Relaxed structures: VCo2Sn

Films of VCo2Sn with (110) faces were cut to different thicknesses. Each has the bulk's composition, and bare surfaces. The in-plane lattice was held at the bulk's, and all atoms relaxed.

The (110) surface of VCo2Sn (Fm-3m), 6.3 Å film, spin-polarized, relaxed in PBEsol (VASP):
12
Lattice="4.197 0 0 0 5.9355 0 0 0 17.197" pbc="T T F"
Sn 2.099 0 6.226
Co 0 1.463 6.677
V 2.099 2.968 6.688
Co 0 4.473 6.677
V 0 0 8.599
Co 2.099 1.394 8.599
Sn 0 2.968 8.599
Co 2.099 4.542 8.599
Co 0 1.463 10.52
V 2.099 2.968 10.509
Co 0 4.473 10.52
Sn 2.099 0 10.971
